Relaxed structures: Mg3Y3PtPd2

In Mg3Y3PtPd2, one Mg atom in 9 was replaced by Zn, Ag or Sn. All runs used one cell of 27 atoms, in which the atoms and the lattice relaxed.

Mg3Y3PtPd2 (P31m), relaxed in r2SCAN:
{"group": "P31m", "cell": {"a": 7.378, "c": 4.114}, "sites": [["Mg", "3c", 0, 0.2431, 0.5], ["Pd", "2b", "1/3", "2/3", 0.5001], ["Pt", "1a", 0, 0, 0.0005], ["Y", "3c", 0, 0.5923, 0.9998]]}

Mg3Y3PtPd2 (P31m), relaxed in PBEsol:
{"group": "P31m", "cell": {"a": 7.319, "c": 4.073}, "sites": [["Mg", "3c", 0, 0.2453, 0.5], ["Pd", "2b", "1/3", "2/3", 0.5], ["Pt", "1a", 0, 0, 0.0003], ["Y", "3c", 0, 0.5923, 0.9999]]}

Mg3Y3PtPd2 (P31m), relaxed in HSE06:
{"group": "P31m", "cell": {"a": 7.387, "c": 4.129}, "sites": [["Mg", "3c", 0, 0.7562, 0.5], ["Pd", "2b", "1/3", "2/3", 0.4999], ["Pt", "1a", 0, 0, 0.9992], ["Y", "3c", 0, 0.4069, 0.0004]]}

Mg3Y3PtPd2 (P31m), relaxed in HISS:
{"group": "P31m", "cell": {"a": 7.395, "c": 4.137}, "sites": [["Mg", "3c", 0, 0.2432, 0.5], ["Pd", "2b", "1/3", "2/3", 0.5002], ["Pt", "1a", 0, 0, 0.0009], ["Y", "3c", 0, 0.5932, 0.9996]]}

Zn substituting for Mg in Mg3Y3PtPd2 (P31m), 1 in 9, relaxed in r2SCAN:
27
Lattice="7.3558 0 4.085 -3.68 6.3775 4.089 -3.68 -6.3775 4.089" pbc="T T T"
Mg 0.897 -1.555 2.039
Mg 0.897 1.555 2.039
Mg -1.779 0 2.056
Y 3.068 0 4.036
Y -1.509 -2.596 4.091
Pt 0.006 0 4.084
Y -1.509 2.596 4.091
Pd -0.006 -4.236 6.142
Pd -3.694 -2.126 6.127
Pd 3.682 -2.124 6.123
Mg 0.897 -1.534 6.136
Mg -1.794 0 6.116
Mg 0.897 1.534 6.136
Pd -3.694 2.126 6.127
Pd 3.682 2.124 6.123
Pd -0.006 4.236 6.142
Y 2.16 -3.832 8.13
Y 2.16 3.832 8.13
Y -1.521 -2.551 8.219
Y -4.29 0 8.233
Pt -0.036 0 8.196
Y 2.997 0 8.171
Y -1.521 2.551 8.219
Mg 0.896 -1.54 10.219
Zn -1.829 0 10.222
Mg 0.896 1.54 10.219
Pt -0.01 0 12.243

Zn substituting for Mg in Mg3Y3PtPd2 (P31m), 1 in 9, relaxed in PBEsol:
27
Lattice="7.2984 0 4.0433 -3.6514 6.3252 4.0473 -3.6514 -6.3252 4.0473" pbc="T T T"
Mg 0.9 -1.554 2.015
Mg -1.781 0 2.034
Mg 0.9 1.554 2.015
Y -1.493 -2.572 4.049
Pt 0.008 0 4.042
Y 3.045 0 3.996
Y -1.493 2.572 4.049
Pd -0.002 -4.207 6.079
Pd -3.664 -2.11 6.063
Pd 3.652 -2.105 6.064
Mg 0.896 -1.534 6.078
Mg -1.795 0 6.054
Mg 0.896 1.534 6.078
Pd -3.664 2.11 6.063
Pd 3.652 2.105 6.064
Pd -0.002 4.207 6.079
Y 2.144 -3.801 8.047
Y 2.144 3.801 8.047
Y -1.511 -2.531 8.137
Y -4.255 0 8.144
Pt -0.044 0 8.119
Y 2.973 0 8.089
Y -1.511 2.531 8.137
Mg 0.897 -1.545 10.114
Zn -1.833 0 10.119
Mg 0.897 1.545 10.114
Pt -0.018 0 12.114

Zn substituting for Mg in Mg3Y3PtPd2 (P31m), 1 in 9, relaxed in HSE06:
27
Lattice="7.3612 0 4.0981 -3.6843 6.3934 4.1049 -3.6843 -6.3934 4.1049" pbc="T T T"
Mg 0.899 -1.567 2.049
Mg 0.899 1.567 2.049
Mg -1.786 0 2.057
Y 3.058 0 4.05
Y -1.513 -2.594 4.108
Pt 0.002 0 4.097
Y -1.513 2.594 4.108
Pd 3.686 -2.13 6.143
Mg -1.804 0 6.145
Pd 3.686 2.13 6.143
Pd -0.008 -4.241 6.166
Pd -3.699 -2.131 6.151
Mg 0.897 -1.542 6.156
Mg 0.897 1.542 6.156
Pd -3.699 2.131 6.151
Pd -0.008 4.241 6.166
Y 2.162 -3.847 8.158
Pt -0.025 0 8.22
Y 2.992 0 8.197
Y 2.162 3.847 8.158
Y -1.523 -2.55 8.251
Y -4.305 0 8.268
Y -1.523 2.55 8.251
Mg 0.897 -1.548 10.256
Zn -1.837 0 10.261
Mg 0.897 1.548 10.256
Pt 0.002 0 12.293

Zn substituting for Mg in Mg3Y3PtPd2 (P31m), 1 in 9, relaxed in HISS:
27
Lattice="7.3642 0 4.1088 -3.6838 6.4024 4.112 -3.6838 -6.4024 4.112" pbc="T T T"
Mg 0.897 -1.567 2.053
Mg -1.781 0 2.061
Mg 0.897 1.567 2.053
Y -1.512 -2.598 4.116
Pt 0.003 0 4.104
Y 3.06 0 4.057
Y -1.512 2.598 4.116
Pd -0.003 -4.246 6.179
Pd -3.699 -2.134 6.162
Pd 3.691 -2.133 6.156
Mg 0.897 -1.54 6.169
Mg -1.8 0 6.156
Mg 0.897 1.54 6.169
Pd -3.699 2.134 6.162
Pd 3.691 2.133 6.156
Pd -0.003 4.246 6.179
Y 2.165 -3.854 8.173
Pt -0.024 0 8.237
Y 2.993 0 8.214
Y 2.165 3.854 8.173
Y -1.521 -2.553 8.268
Y -4.302 0 8.288
Y -1.521 2.553 8.268
Mg 0.897 -1.545 10.278
Zn -1.829 0 10.281
Mg 0.897 1.545 10.278
Pt 0.008 0 12.319

Ag substituting for Mg in Mg3Y3PtPd2 (P31m), 1 in 9, relaxed in r2SCAN:
27
Lattice="7.3806 0 4.1106 -3.6884 6.3624 4.1071 -3.6884 -6.3624 4.1071" pbc="T T T"
Mg 0.887 -1.572 2.085
Mg -1.779 0 2.057
Mg 0.887 1.572 2.085
Y -1.524 -2.605 4.112
Pt -0.011 0 4.105
Y 3.046 0 4.069
Y -1.524 2.605 4.112
Pd 3.704 -2.126 6.137
Mg 0.911 -1.548 6.139
Mg -1.794 0 6.146
Mg 0.911 1.548 6.139
Pd 3.704 2.126 6.137
Pd -0.061 -4.174 6.188
Pd -3.703 -2.106 6.166
Pd -3.703 2.106 6.166
Pd -0.061 4.174 6.188
Y 2.186 -3.821 8.174
Pt 0.078 0 8.165
Y 3.02 0 8.194
Y 2.186 3.821 8.174
Y -1.508 -2.529 8.256
Pt -7.274 0 8.261
Y -4.33 0 8.284
Y -1.508 2.529 8.256
Mg 0.898 -1.521 10.263
Ag -1.859 0 10.281
Mg 0.898 1.521 10.263

Ag substituting for Mg in Mg3Y3PtPd2 (P31m), 1 in 9, relaxed in PBEsol:
27
Lattice="7.3182 0 4.0644 -3.6582 6.315 4.0629 -3.6582 -6.315 4.0629" pbc="T T T"
Mg -1.781 0 2.031
Mg 0.889 -1.574 2.062
Mg 0.889 1.574 2.062
Y 3.029 0 4.019
Y -1.513 -2.582 4.068
Pt -0.014 0 4.059
Y -1.513 2.582 4.068
Pd -0.057 -4.146 6.121
Pd -3.676 -2.091 6.099
Pd 3.672 -2.109 6.069
Mg 0.911 -1.547 6.071
Mg -1.798 0 6.081
Mg 0.911 1.547 6.071
Pd -3.676 2.091 6.099
Pd 3.672 2.109 6.069
Pd -0.057 4.146 6.121
Y 2.166 -3.795 8.08
Pt 0.068 0 8.08
Y 2.993 0 8.105
Y 2.166 3.795 8.08
Y -1.5 -2.505 8.17
Pt -7.223 0 8.169
Y -4.29 0 8.198
Y -1.5 2.505 8.17
Mg 0.893 -1.524 10.151
Ag -1.847 0 10.17
Mg 0.893 1.524 10.151

Ag substituting for Mg in Mg3Y3PtPd2 (P31m), 1 in 9, relaxed in HSE06:
27
Lattice="7.3927 0 4.1244 -3.693 6.3771 4.1185 -3.693 -6.3771 4.1185" pbc="T T T"
Mg 0.89 -1.581 2.092
Mg -1.787 0 2.06
Mg 0.89 1.581 2.092
Y -1.524 -2.604 4.125
Pt -0.014 0 4.116
Y 3.043 0 4.079
Y -1.524 2.604 4.125
Pd -0.061 -4.177 6.207
Pd -3.71 -2.11 6.182
Pd 3.713 -2.132 6.154
Mg 0.915 -1.553 6.155
Mg -1.802 0 6.166
Mg 0.915 1.553 6.155
Pd -3.71 2.11 6.182
Pd 3.713 2.132 6.154
Pd -0.061 4.177 6.207
Y 2.194 -3.836 8.197
Pt 0.084 0 8.186
Y 3.022 0 8.216
Y 2.194 3.836 8.197
Y -1.506 -2.528 8.28
Pt -7.277 0 8.289
Y -4.338 0 8.313
Y -1.506 2.528 8.28
Mg 0.903 -1.525 10.294
Ag -1.855 0 10.313
Mg 0.903 1.525 10.294

Ag substituting for Mg in Mg3Y3PtPd2 (P31m), 1 in 9, relaxed in HISS:
27
Lattice="7.4043 0 4.1332 -3.6985 6.3806 4.1266 -3.6985 -6.3806 4.1266" pbc="T T T"
Mg 0.889 -1.579 2.097
Mg -1.784 0 2.064
Mg 0.889 1.579 2.097
Y -1.526 -2.605 4.134
Pt -0.015 0 4.126
Y 3.046 0 4.086
Y -1.526 2.605 4.134
Pd -0.059 -4.18 6.219
Pd -3.717 -2.11 6.194
Pd 3.719 -2.133 6.167
Mg 0.914 -1.549 6.168
Mg -1.8 0 6.178
Mg 0.914 1.549 6.168
Pd -3.717 2.11 6.194
Pd 3.719 2.133 6.167
Pd -0.059 4.18 6.219
Y 2.198 -3.839 8.213
Pt 0.084 0 8.202
Y 3.028 0 8.232
Y 2.198 3.839 8.213
Y -1.507 -2.529 8.297
Pt -7.285 0 8.308
Y -4.344 0 8.331
Y -1.507 2.529 8.297
Mg 0.902 -1.521 10.315
Ag -1.852 0 10.335
Mg 0.902 1.521 10.315

Sn substituting for Mg in Mg3Y3PtPd2 (P31m), 1 in 9, relaxed in r2SCAN:
27
Lattice="7.4016 0 4.0882 -3.6987 6.422 4.0845 -3.6987 -6.422 4.0845" pbc="T T T"
Mg 0.897 -1.578 2.056
Mg -1.769 0 2.05
Mg 0.897 1.578 2.056
Y -1.525 -2.621 4.11
Pt -0.001 0 4.087
Y 3.046 0 4.068
Y -1.525 2.621 4.11
Pd -0.01 -4.243 6.141
Pd -3.727 -2.115 6.135
Pd 3.725 -2.126 6.102
Mg 0.894 -1.556 6.127
Mg -1.805 0 6.117
Mg 0.894 1.556 6.127
Pd -3.727 2.115 6.135
Pd 3.725 2.126 6.102
Pd -0.01 4.243 6.141
Y 2.193 -3.826 8.133
Y 3.011 0 8.138
Y 2.193 3.826 8.133
Y -1.525 -2.602 8.188
Pt -7.317 0 8.188
Y -4.379 0 8.224
Pt 0.05 0 8.153
Y -1.525 2.602 8.188
Mg 0.908 -1.568 10.205
Sn -1.84 0 10.221
Mg 0.908 1.568 10.205

Sn substituting for Mg in Mg3Y3PtPd2 (P31m), 1 in 9, relaxed in PBEsol:
27
Lattice="7.3448 0 4.0478 -3.6713 6.3654 4.0458 -3.6713 -6.3654 4.0458" pbc="T T T"
Mg 0.902 -1.575 2.032
Mg -1.776 0 2.024
Mg 0.902 1.575 2.032
Pt -0.003 0 4.045
Y 3.021 0 4.032
Y -1.509 -2.593 4.067
Y -1.509 2.593 4.067
Pd 3.69 -2.108 6.046
Pd 3.69 2.108 6.046
Pd -0.009 -4.209 6.081
Pd -3.694 -2.103 6.076
Mg 0.895 -1.554 6.071
Mg -1.805 0 6.064
Mg 0.895 1.554 6.071
Pd -3.694 2.103 6.076
Pd -0.009 4.209 6.081
Y 2.177 -3.789 8.056
Y -1.514 -2.579 8.11
Pt -7.279 0 8.103
Y -4.346 0 8.138
Pt 0.037 0 8.086
Y 2.989 0 8.065
Y -1.514 2.579 8.11
Y 2.177 3.789 8.056
Mg 0.909 -1.572 10.109
Sn -1.844 0 10.124
Mg 0.909 1.572 10.109

Sn substituting for Mg in Mg3Y3PtPd2 (P31m), 1 in 9, relaxed in HSE06:
27
Lattice="7.3995 0 4.0955 -3.6962 6.4454 4.0892 -3.6962 -6.4454 4.0892" pbc="T T T"
Mg 0.896 -1.589 2.058
Mg -1.77 0 2.052
Mg 0.896 1.589 2.058
Y -1.524 -2.624 4.122
Pt 0.004 0 4.094
Y 3.044 0 4.067
Y -1.524 2.624 4.122
Pd 0.004 -4.267 6.149
Pd -3.727 -2.12 6.142
Pd 3.73 -2.132 6.111
Mg 0.894 -1.567 6.138
Mg -1.812 0 6.129
Mg 0.894 1.567 6.138
Pd -3.727 2.12 6.142
Pd 3.73 2.132 6.111
Pd 0.004 4.267 6.149
Y 2.194 -3.852 8.138
Y 3.002 0 8.143
Y 2.194 3.852 8.138
Y -1.526 -2.607 8.201
Pt -7.312 0 8.191
Y -4.378 0 8.249
Pt 0.05 0 8.167
Y -1.526 2.607 8.201
Mg 0.912 -1.579 10.217
Sn -1.833 0 10.231
Mg 0.912 1.579 10.217

Sn substituting for Mg in Mg3Y3PtPd2 (P31m), 1 in 9, relaxed in HISS:
27
Lattice="7.4035 0 4.1031 -3.697 6.4528 4.0945 -3.697 -6.4528 4.0945" pbc="T T T"
Mg 0.894 -1.589 2.062
Mg -1.766 0 2.058
Mg 0.894 1.589 2.062
Y -1.525 -2.629 4.129
Pt 0.004 0 4.101
Y 3.048 0 4.067
Y -1.525 2.629 4.129
Pd -3.733 -2.118 6.15
Pd 3.734 -2.134 6.121
Mg 0.893 -1.565 6.146
Mg -1.812 0 6.135
Mg 0.893 1.565 6.146
Pd -3.733 2.118 6.15
Pd 3.734 2.134 6.121
Pd 0.015 -4.28 6.16
Pd 0.015 4.28 6.16
Y 2.197 -3.86 8.149
Y 2.197 3.86 8.149
Y -1.524 -2.607 8.215
Pt -7.312 0 8.201
Pt 0.049 0 8.177
Y 3.002 0 8.152
Y -1.524 2.607 8.215
Y -4.376 0 8.268
Mg 0.91 -1.575 10.232
Sn -1.822 0 10.246
Mg 0.91 1.575 10.232
